Relaxed structures: SrSiO3

In SrSiO3, one O atom in 24 (site 3 of 6) was replaced by H or Se. All runs used one cell of 40 atoms, in which the atoms and the lattice relaxed.

H substituting for O (site 3 of 6) in SrSiO3 (P21/c), 1 in 24, spin-polarized, relaxed in HSE06:
40
Lattice="0.0701 -6.0909 0.0015 -7.5425 0.0846 -0.0421 -1.398 0.0184 -12.0965" pbc="T T T"
O -6.803 -2.574 -11.661
O -6.153 -5.195 -11.571
Si -3.078 -3.517 -10.949
O -2.474 -4.996 -10.825
Si -6.229 -3.828 -10.75
Sr -8.131 -0.436 -10.557
O -4.65 -3.415 -10.333
Sr -4.37 -0.555 -10.282
O -2.346 -2.319 -10.191
O -7.034 -3.981 -9.38
O -6.317 -0.888 -8.889
Sr -1.503 -3.548 -7.972
O -1.172 -0.582 -7.89
O -3.365 -5.371 -7.848
Sr -5.261 -3.645 -7.629
Si -7.118 -0.839 -7.518
O -3.413 -1.953 -7.215
Si -2.695 -0.519 -7.168
O -7.109 -2.216 -6.715
O -6.541 -5.68 -6.565
O -2.335 -0.314 -5.555
O -1.763 -3.783 -5.464
Si -6.194 -5.459 -4.958
O -5.446 -4.042 -4.901
Si -1.77 -5.137 -4.622
Sr -3.578 -2.363 -4.561
O -5.545 -0.611 -4.253
O -7.709 -5.348 -4.223
Sr -7.33 -2.465 -4.232
O -2.6 -5.055 -3.266
O -1.73 -1.961 -2.865
Sr -4.626 -5.539 -1.919
H -3.76 -2.93 -1.87
O -6.49 -3.631 -1.84
Sr -0.859 -5.443 -1.535
Si -2.492 -2.204 -1.489
Si -5.961 -2.296 -1.118
O -6.849 -0.957 -0.973
O -2.813 -0.851 -0.701
O -1.794 -3.309 -0.487

H substituting for O (site 3 of 6) in SrSiO3 (P21/c), 1 in 24, spin-polarized, relaxed in PBEsol:
40
Lattice="0.0663 -6.0512 -0.0007 -7.5104 0.0798 -0.0403 -1.3896 0.013 -12.0291" pbc="T T T"
O -6.76 -2.546 -11.587
O -6.105 -5.186 -11.517
Si -3.046 -3.506 -10.878
O -2.436 -4.993 -10.761
Si -6.197 -3.818 -10.681
Sr -8.074 -0.446 -10.508
O -4.617 -3.396 -10.238
Sr -4.335 -0.563 -10.215
O -2.305 -2.296 -10.128
O -7.018 -3.992 -9.312
O -6.274 -0.931 -8.852
Sr -1.501 -3.539 -7.931
O -1.175 -0.568 -7.877
O -3.383 -5.323 -7.817
Sr -5.249 -3.613 -7.589
Si -7.089 -0.845 -7.481
O -3.417 -1.965 -7.187
Si -2.7 -0.52 -7.139
O -7.096 -2.22 -6.655
O -6.518 -5.626 -6.541
O -1.748 -3.748 -5.452
O -2.329 -0.334 -5.516
Si -6.157 -5.429 -4.925
O -5.407 -4.003 -4.864
Si -1.769 -5.102 -4.593
Sr -3.565 -2.36 -4.534
O -7.674 -5.326 -4.169
Sr -7.299 -2.453 -4.199
O -5.497 -0.634 -4.226
O -2.612 -4.99 -3.235
O -1.731 -1.92 -2.867
Sr -4.619 -5.502 -1.915
H -3.799 -2.896 -1.868
O -6.47 -3.635 -1.839
Sr -0.868 -5.411 -1.528
Si -2.499 -2.183 -1.485
Si -5.917 -2.286 -1.134
O -6.811 -0.936 -0.989
O -2.815 -0.827 -0.68
O -1.792 -3.305 -0.492

H substituting for O (site 3 of 6) in SrSiO3 (P21/c), 1 in 24, spin-polarized, relaxed in r2SCAN:
40
Lattice="0.0658 -6.0678 -0.0014 -7.5371 0.079 -0.0273 -1.3734 0.0118 -12.0726" pbc="T T T"
O -6.113 -5.184 -11.555
O -6.766 -2.56 -11.627
Si -3.048 -3.507 -10.915
O -2.436 -4.983 -10.783
Si -6.197 -3.822 -10.725
Sr -8.093 -0.439 -10.53
O -4.619 -3.406 -10.294
O -2.31 -2.304 -10.167
Sr -4.34 -0.559 -10.235
O -7.014 -3.994 -9.36
O -6.292 -0.92 -8.852
Sr -1.486 -3.564 -7.968
O -1.163 -0.563 -7.889
O -3.376 -5.356 -7.829
Sr -5.25 -3.626 -7.608
Si -7.108 -0.843 -7.489
O -3.399 -1.964 -7.216
Si -2.685 -0.527 -7.158
O -7.112 -2.214 -6.674
O -6.54 -5.651 -6.547
O -1.74 -3.778 -5.468
O -2.315 -0.336 -5.543
Si -6.181 -5.449 -4.939
O -5.435 -4.03 -4.865
Si -1.759 -5.129 -4.619
Sr -3.57 -2.373 -4.544
O -7.695 -5.359 -4.19
Sr -7.325 -2.452 -4.198
O -5.513 -0.627 -4.248
O -2.605 -5.024 -3.271
O -1.734 -1.94 -2.851
Sr -4.632 -5.513 -1.929
H -3.765 -2.922 -1.859
O -6.498 -3.629 -1.823
Sr -0.87 -5.419 -1.532
Si -2.498 -2.193 -1.475
Si -5.952 -2.29 -1.114
O -6.845 -0.951 -0.977
O -2.821 -0.842 -0.682
O -1.796 -3.299 -0.478

Se substituting for O (site 3 of 6) in SrSiO3 (P21/c), 1 in 24, relaxed in HSE06:
40
Lattice="0.0343 -6.0427 0.0877 -7.6404 0.0429 -0.1772 -1.63 0.1821 -12.7099" pbc="T T T"
O -6.985 -2.465 -12.122
O -6.283 -5.085 -12.007
Si -3.306 -3.379 -11.417
Si -6.414 -3.712 -11.205
Sr -8.369 -0.28 -11.239
O -2.675 -4.8 -11.062
O -2.543 -2.121 -10.78
Sr -4.542 -0.434 -10.773
O -4.866 -3.245 -10.743
O -7.283 -3.881 -9.877
O -6.589 -0.788 -9.441
Sr -1.763 -3.39 -8.547
O -1.386 -0.289 -8.428
O -3.632 -5.075 -8.133
Sr -5.597 -3.458 -8.111
Si -7.467 -0.679 -8.124
O -3.594 -1.725 -7.739
Si -2.872 -0.285 -7.637
O -7.588 -2.064 -7.325
O -6.922 -5.495 -7.056
O -2.454 -0.153 -6.023
Si -6.53 -5.263 -5.452
O -5.833 -3.812 -5.466
O -2.172 -3.594 -5.438
Sr -4.003 -2.039 -5.236
Sr -7.752 -2.292 -4.858
O -5.868 -0.497 -4.889
Si -2.022 -5.044 -4.794
O -8.005 -5.159 -4.654
O -2.709 -5.461 -3.423
O -1.213 -2.078 -2.571
Se -4.211 -2.749 -2.383
Sr -4.56 -5.713 -1.705
Sr -0.767 -5.57 -1.738
Si -2.226 -2.205 -1.365
O -6.667 -3.998 -1.338
O -6.617 -1.137 -1.041
Si -6.017 -2.618 -0.933
O -2.507 -0.851 -0.565
O -1.912 -3.473 -0.35

Se substituting for O (site 3 of 6) in SrSiO3 (P21/c), 1 in 24, relaxed in PBEsol:
40
Lattice="0.0347 -6.0084 0.0882 -7.6093 0.0437 -0.1576 -1.5928 0.1837 -12.6173" pbc="T T T"
O -6.926 -2.415 -12.005
O -6.212 -5.063 -11.918
Si -3.247 -3.367 -11.323
Si -6.359 -3.687 -11.103
Sr -8.296 -0.272 -11.14
O -2.617 -4.792 -10.952
O -2.478 -2.098 -10.698
Sr -4.488 -0.437 -10.679
O -4.806 -3.214 -10.629
O -7.246 -3.873 -9.777
O -6.519 -0.804 -9.367
Sr -1.738 -3.38 -8.472
O -1.366 -0.279 -8.398
O -3.626 -5.035 -8.073
Si -7.414 -0.673 -8.051
Sr -5.555 -3.419 -8.043
O -3.578 -1.731 -7.696
Si -2.852 -0.286 -7.592
O -7.546 -2.062 -7.243
O -6.88 -5.43 -6.992
O -2.403 -0.176 -5.976
Si -6.471 -5.215 -5.381
O -5.763 -3.761 -5.398
O -2.131 -3.554 -5.436
Sr -3.955 -2.02 -5.194
Si -1.996 -5.003 -4.756
Sr -7.689 -2.269 -4.801
O -5.807 -0.495 -4.826
O -7.946 -5.113 -4.555
O -2.709 -5.414 -3.384
O -1.215 -2.065 -2.573
Se -4.221 -2.747 -2.381
Sr -4.558 -5.686 -1.691
Sr -0.78 -5.548 -1.72
Si -2.238 -2.202 -1.361
O -6.653 -3.997 -1.301
O -6.62 -1.108 -1.032
Si -6.01 -2.596 -0.917
O -2.52 -0.844 -0.545
O -1.914 -3.489 -0.356

Se substituting for O (site 3 of 6) in SrSiO3 (P21/c), 1 in 24, relaxed in r2SCAN:
40
Lattice="0.0354 -6.03 0.0892 -7.6295 0.0448 -0.1347 -1.5589 0.1865 -12.6292" pbc="T T T"
O -6.897 -2.429 -12.005
O -6.192 -5.064 -11.92
Si -3.231 -3.376 -11.334
Si -6.331 -3.694 -11.106
Sr -8.287 -0.261 -11.131
O -2.601 -4.795 -10.974
O -2.455 -2.115 -10.721
Sr -4.473 -0.439 -10.669
O -4.782 -3.233 -10.639
O -7.216 -3.881 -9.786
O -6.511 -0.798 -9.332
Sr -1.7 -3.4 -8.478
O -1.333 -0.284 -8.394
O -3.594 -5.075 -8.082
Sr -5.527 -3.431 -8.026
Si -7.408 -0.672 -8.026
O -3.541 -1.728 -7.705
Si -2.817 -0.292 -7.6
O -7.535 -2.056 -7.224
O -6.877 -5.463 -6.961
O -2.368 -0.163 -5.996
Si -6.474 -5.221 -5.36
O -5.769 -3.776 -5.379
O -2.119 -3.578 -5.438
Sr -3.931 -2.001 -5.171
Si -1.974 -5.024 -4.771
Sr -7.691 -2.26 -4.765
O -5.802 -0.461 -4.793
O -7.95 -5.13 -4.552
O -2.698 -5.45 -3.417
O -1.251 -2.098 -2.568
Se -4.254 -2.757 -2.36
Sr -4.579 -5.708 -1.703
Sr -0.793 -5.561 -1.706
Si -2.26 -2.218 -1.356
O -6.689 -3.995 -1.255
O -6.641 -1.131 -1.013
Si -6.031 -2.606 -0.886
O -2.538 -0.863 -0.551
O -1.942 -3.487 -0.344
